Relaxed structures: FePt9Ga2

One point defect at a time was put into FePt9Ga2: Pt vacancy (site 3 of 4); Ga-on-Pt antisite (site 3 of 4). The perfect cell has 48 atoms. Its lattice was held, and the atoms relaxed.

FePt9Ga2 (P4/mmm), spin-polarized, not the ground state, relaxed in r2SCAN:
{"group": "P4/mmm", "cell": {"a": 3.902, "c": 11.711}, "sites": [["Fe", "1a", 0, 0, 0], ["Ga", "2g", 0, 0, 0.3338], ["Pt", "1c", 0.5, 0.5, 0], ["Pt", "2e", 0, 0.5, 0.5], ["Pt", "2h", 0.5, 0.5, 0.3323], ["Pt", "4i", 0, 0.5, 0.1638]]}

FePt9Ga2 (P4/mmm), spin-polarized, not the ground state, relaxed in PBEsol:
{"group": "P4/mmm", "cell": {"a": 3.878, "c": 11.658}, "sites": [["Fe", "1a", 0, 0, 0], ["Ga", "2g", 0, 0, 0.3334], ["Pt", "1c", 0.5, 0.5, 0], ["Pt", "2e", 0, 0.5, 0.5], ["Pt", "2h", 0.5, 0.5, 0.332], ["Pt", "4i", 0, 0.5, 0.1633]]}

A neutral Pt vacancy (site 3 of 4) in FePt9Ga2 (P4/mmm), 48-atom cell, spin-polarized, not the ground state, relaxed in r2SCAN:
{"group": "I4mm", "cell": {"a": 7.803, "c": 23.422}, "sites": [["Fe", "8c", 0.2498, 0.2498, 0.2507], ["Ga", "8c", 0.2409, 0.2409, 0.4168], ["Ga", "8c", 0.2492, 0.2492, 0.5823], ["Pt", "2a", 0, 0, 0.084], ["Pt", "2a", 0, 0, 0.2512], ["Pt", "2a", 0, 0, 0.5822], ["Pt", "2a", 0, 0, 0.7505], ["Pt", "2a", 0, 0, 0.9165], ["Pt", "4b", 0, 0.5, 0.0839], ["Pt", "4b", 0, 0.5, 0.2501], ["Pt", "4b", 0, 0.5, 0.4163], ["Pt", "8d", 0, 0.2464, 0.4973], ["Pt", "8d", 0, 0.2471, 0.3339], ["Pt", "8d", 0, 0.2495, 0.6683], ["Pt", "8d", 0, 0.25, 0.1681], ["Pt", "8d", 0, 0.2505, 0], ["Pt", "8d", 0, 0.2506, 0.8324]]}

A neutral Pt vacancy (site 3 of 4) in FePt9Ga2 (P4/mmm), 48-atom cell, spin-polarized, not the ground state, relaxed in PBEsol:
{"group": "I4mm", "cell": {"a": 7.757, "c": 23.316}, "sites": [["Fe", "8c", 0.2499, 0.2499, 0.2508], ["Ga", "8c", 0.2403, 0.2403, 0.4167], ["Ga", "8c", 0.2495, 0.2495, 0.5825], ["Pt", "2a", 0, 0, 0.0841], ["Pt", "2a", 0, 0, 0.2511], ["Pt", "2a", 0, 0, 0.5826], ["Pt", "2a", 0, 0, 0.7503], ["Pt", "2a", 0, 0, 0.9161], ["Pt", "4b", 0, 0.5, 0.084], ["Pt", "4b", 0, 0.5, 0.2499], ["Pt", "4b", 0, 0.5, 0.4161], ["Pt", "8d", 0, 0.2469, 0.4977], ["Pt", "8d", 0, 0.2472, 0.3334], ["Pt", "8d", 0, 0.2496, 0.6685], ["Pt", "8d", 0, 0.2499, 0.1685], ["Pt", "8d", 0, 0.2504, 0.9998], ["Pt", "8d", 0, 0.2505, 0.8322]]}

A neutral Ga-on-Pt antisite (site 3 of 4) in FePt9Ga2 (P4/mmm), 48-atom cell, spin-polarized, not the ground state, relaxed in r2SCAN:
{"group": "I4mm", "cell": {"a": 7.803, "c": 23.422}, "sites": [["Fe", "8c", 0.2489, 0.2489, 0.2499], ["Ga", "2a", 0, 0, 0.416], ["Ga", "8c", 0.239, 0.239, 0.9168], ["Ga", "8c", 0.2476, 0.2476, 0.5833], ["Pt", "2a", 0, 0, 0.0844], ["Pt", "2a", 0, 0, 0.251], ["Pt", "2a", 0, 0, 0.582], ["Pt", "2a", 0, 0, 0.7499], ["Pt", "2a", 0, 0, 0.9167], ["Pt", "4b", 0, 0.5, 0.0839], ["Pt", "4b", 0, 0.5, 0.2501], ["Pt", "4b", 0, 0.5, 0.416], ["Pt", "8d", 0, 0.2468, 0.4956], ["Pt", "8d", 0, 0.2469, 0.3352], ["Pt", "8d", 0, 0.2498, 0.1679], ["Pt", "8d", 0, 0.2498, 0.6685], ["Pt", "8d", 0, 0.2513, 0.8313], ["Pt", "8d", 0, 0.2517, 0.0015]]}

A neutral Ga-on-Pt antisite (site 3 of 4) in FePt9Ga2 (P4/mmm), 48-atom cell, spin-polarized, not the ground state, relaxed in PBEsol:
{"group": "I4mm", "cell": {"a": 7.757, "c": 23.316}, "sites": [["Fe", "8c", 0.2488, 0.2488, 0.25], ["Ga", "2a", 0, 0, 0.416], ["Ga", "8c", 0.2397, 0.2397, 0.9166], ["Ga", "8c", 0.2478, 0.2478, 0.5834], ["Pt", "2a", 0, 0, 0.0846], ["Pt", "2a", 0, 0, 0.251], ["Pt", "2a", 0, 0, 0.5823], ["Pt", "2a", 0, 0, 0.7498], ["Pt", "2a", 0, 0, 0.9165], ["Pt", "4b", 0, 0.5, 0.0841], ["Pt", "4b", 0, 0.5, 0.2499], ["Pt", "4b", 0, 0.5, 0.4159], ["Pt", "8d", 0, 0.2471, 0.3347], ["Pt", "8d", 0, 0.2473, 0.496], ["Pt", "8d", 0, 0.2498, 0.6687], ["Pt", "8d", 0, 0.2498, 0.1683], ["Pt", "8d", 0, 0.2512, 0.831], ["Pt", "8d", 0, 0.2514, 0.0014]]}
